Relaxed structures: InGa7Se5S3

In InGa7Se5S3, one S atom in 6 (site 3 of 3) was replaced by Br or Te. All runs used one cell of 32 atoms, in which the atoms and the lattice relaxed.

InGa7Se5S3 (P1), relaxed in r2SCAN+D3(BJ) (VASP):
32
Lattice="-1.2325 3.7246 6.33 1.2285 3.7246 -6.3308 -16.3019 1.8708 0.0085" pbc="T T T"
Se -1.539 3.733 -4.663
Se -9.845 3.716 -4.082
Se -13.194 5.605 -3.763
Ga -0.616 5.596 -3.355
S -5.219 3.724 -3.226
Ga -14.528 3.742 -2.912
Ga -8.877 5.579 -2.834
Ga -6.448 5.587 -2.414
S -2.028 1.869 -1.485
S -2.03 5.594 -1.485
S -10.392 5.58 -1.092
Se -13.778 3.741 -0.584
Se -13.78 7.466 -0.584
Ga -1.23 3.731 -0.268
Se -5.571 1.863 -0.085
Se -5.573 5.587 -0.086
Ga -15.143 1.878 0.229
In -9.404 3.718 0.245
Ga -15.145 5.602 0.229
In -9.406 7.442 0.245
Ga -6.888 3.725 0.809
Ga -6.89 7.45 0.809
Se -2.77 3.733 1.667
Se -11.076 3.716 2.249
Se -14.424 5.605 2.567
Ga -1.846 5.596 2.975
S -6.45 3.724 3.104
Ga -15.758 3.742 3.418
Ga -10.108 5.579 3.497
Ga -7.678 5.587 3.916
S -11.622 5.58 5.239
Ga -2.46 3.731 6.063

InGa7Se5S3 (P1), relaxed in rev-vdW-DF2 (VASP):
32
Lattice="-1.2433 3.7559 6.3843 1.2424 3.7559 -6.3845 -16.2833 1.8799 0.044" pbc="T T T"
Se -1.568 3.762 -4.702
Se -9.86 3.751 -4.104
Se -13.137 5.643 -3.754
Ga -0.621 5.639 -3.38
S -5.166 3.751 -3.236
Ga -14.497 3.763 -2.897
Ga -14.498 7.519 -2.897
Ga -8.863 5.629 -2.846
Ga -6.416 5.629 -2.42
S -2.059 1.885 -1.499
S -2.059 5.641 -1.499
S -10.4 5.628 -1.09
Se -13.726 3.765 -0.547
Se -13.727 7.521 -0.547
Ga -1.243 3.762 -0.267
Se -5.525 1.871 -0.067
Se -5.525 5.627 -0.067
Ga -15.12 1.886 0.269
In -9.403 3.751 0.264
Ga -15.12 5.642 0.269
In -9.404 7.507 0.264
Ga -6.868 3.75 0.833
Ga -6.868 7.505 0.833
Se -2.81 3.762 1.683
Se -11.103 3.751 2.281
Se -14.38 5.643 2.63
Ga -1.863 5.639 3.005
S -6.409 3.751 3.149
Ga -10.106 5.629 3.539
Ga -7.658 5.629 3.964
S -11.643 5.628 5.294
Ga -2.486 3.762 6.118

Br substituting for S (site 3 of 3) in InGa7Se5S3 (P1), 1 in 6, spin-polarized, relaxed in r2SCAN+D3(BJ) (VASP):
32
Lattice="-1.2369 3.7239 6.3449 1.2375 3.7246 -6.3452 -16.4306 1.861 0.0002" pbc="T T T"
Se -1.57 3.734 -4.662
Se -9.957 3.691 -4.061
Se -13.356 5.588 -3.773
Ga -8.567 5.579 -3.431
Ga -0.644 5.594 -3.352
S -5.21 3.688 -3.233
Ga -14.692 3.724 -2.918
Ga -14.688 7.452 -2.918
Ga -6.385 5.578 -2.408
S -2.06 1.872 -1.476
S -2.056 5.593 -1.478
S -10.449 1.857 -1.101
Br -10.667 5.58 -1.076
Se -13.949 3.724 -0.585
Se -13.947 7.458 -0.584
Ga -1.26 3.732 -0.252
Se -5.648 1.856 -0.075
Se -5.539 5.58 -0.068
Ga -15.316 1.867 0.234
Ga -15.304 5.591 0.235
In -9.434 3.621 0.345
In -9.435 7.539 0.342
Ga -6.908 3.755 0.826
Ga -6.908 7.406 0.822
Se -2.806 3.729 1.68
Se -11.194 3.744 2.286
Se -14.583 5.589 2.576
Ga -1.887 5.592 2.993
S -6.448 3.747 3.114
Ga -10.148 5.58 3.516
Ga -7.71 5.581 3.925
Ga -2.506 3.733 6.091

Br substituting for S (site 3 of 3) in InGa7Se5S3 (P1), 1 in 6, spin-polarized, relaxed in rev-vdW-DF2 (VASP) (doubtful):
32
Lattice="-1.2596 3.7637 6.4294 1.2605 3.7686 -6.4322 -16.3475 1.8812 0.075" pbc="T T T"
Se -1.578 3.766 -4.737
Se -9.919 3.745 -4.106
Se -13.226 5.646 -3.762
Ga -0.642 5.651 -3.406
S -5.157 3.745 -3.224
Ga -8.767 5.645 -3.05
Ga -14.579 3.761 -2.89
Ga -14.578 7.533 -2.892
Ga -6.364 5.649 -2.451
S -2.081 1.883 -1.516
S -2.082 5.646 -1.517
Br -10.604 5.653 -1.071
Se -13.829 3.762 -0.525
Se -13.826 7.534 -0.526
Ga -1.276 3.765 -0.274
Se -5.507 1.887 -0.084
Se -5.489 5.644 -0.105
Ga -15.223 1.881 0.299
Ga -15.215 5.649 0.301
In -9.354 3.609 0.397
In -9.355 7.694 0.407
Ga -6.795 3.777 0.864
Ga -6.79 7.521 0.866
Se -2.837 3.767 1.691
Se -11.165 3.781 2.322
Se -14.474 5.646 2.672
Ga -1.901 5.646 3.025
S -6.425 3.787 3.199
Ga -10.142 5.649 3.601
Ga -7.686 5.652 4.018
S -11.715 5.648 5.329
Ga -2.543 3.762 6.156

Te substituting for S (site 3 of 3) in InGa7Se5S3 (P1), 1 in 6, relaxed in r2SCAN+D3(BJ) (VASP):
32
Lattice="-1.2397 3.7443 6.3781 1.2357 3.7458 -6.3798 -16.5257 1.8813 -0.0166" pbc="T T T"
Se -1.587 3.752 -4.689
Se -9.846 3.737 -4.121
Se -13.483 5.638 -3.845
Ga -0.666 5.627 -3.382
S -5.254 3.744 -3.261
Ga -14.797 3.759 -2.97
Ga -8.91 5.611 -2.884
Ga -6.48 5.614 -2.436
S -2.072 1.887 -1.497
S -2.075 5.621 -1.498
S -10.389 1.866 -1.101
Te -10.859 5.61 -1.149
Se -14.084 3.754 -0.619
Se -14.084 7.523 -0.62
Ga -1.287 3.755 -0.264
Se -5.604 1.87 -0.099
Se -5.608 5.615 -0.097
Ga -15.454 1.892 0.197
Ga -15.424 5.638 0.21
In -9.423 3.725 0.254
In -9.426 7.498 0.253
Ga -6.91 3.742 0.811
Ga -6.913 7.489 0.809
Se -2.823 3.751 1.684
Se -11.085 3.736 2.256
Se -14.69 5.637 2.556
Ga -1.904 5.621 2.997
S -6.491 3.738 3.119
Ga -16.035 3.769 3.409
Ga -10.138 5.609 3.518
Ga -7.711 5.613 3.935
Ga -2.548 3.754 6.106

Te substituting for S (site 3 of 3) in InGa7Se5S3 (P1), 1 in 6, relaxed in rev-vdW-DF2 (VASP):
32
Lattice="-1.2535 3.7781 6.4341 1.2519 3.7783 -6.4345 -16.4825 1.8927 0.0306" pbc="T T T"
Se -1.606 3.787 -4.731
Se -9.856 3.774 -4.139
Se -13.392 5.68 -3.83
Ga -0.661 5.678 -3.412
S -5.196 3.775 -3.257
Ga -14.731 3.784 -2.945
Ga -8.895 5.663 -2.887
Ga -6.447 5.662 -2.433
S -2.094 1.904 -1.518
S -2.098 5.669 -1.519
S -10.395 1.882 -1.09
Te -10.862 5.659 -1.135
Se -14.001 3.775 -0.57
Se -13.998 7.585 -0.571
Ga -1.291 3.787 -0.27
Se -5.552 1.882 -0.073
Se -5.558 5.661 -0.068
Ga -15.405 1.899 0.244
In -9.414 3.755 0.282
Ga -15.364 5.68 0.26
In -9.415 7.565 0.282
Ga -6.882 3.768 0.849
Ga -6.884 7.553 0.849
Se -2.854 3.787 1.695
Se -11.11 3.77 2.293
Se -14.611 5.68 2.629
Ga -1.913 5.673 3.022
S -6.447 3.77 3.177
Ga -15.984 3.796 3.49
Ga -10.141 5.661 3.566
Ga -7.694 5.661 3.993
Ga -2.574 3.785 6.156
